Relaxed structures: NiTi

In NiTi, a fraction x of the Ni atoms was replaced by Pd. Every composition used one cell of 8 atoms with 4 of these sites, and the atoms and the lattice relaxed.

PdTi (P21/m), relaxed in PBEsol (VASP):
{"group": "P2_1/m", "cell": {"a": 2.753, "b": 4.522, "c": 4.848, "beta": 92.89}, "sites": [["Pd", "2e", 0.4896, 0.75, 0.8166], ["Ti", "2e", 0.0458, 0.75, 0.3025]]}
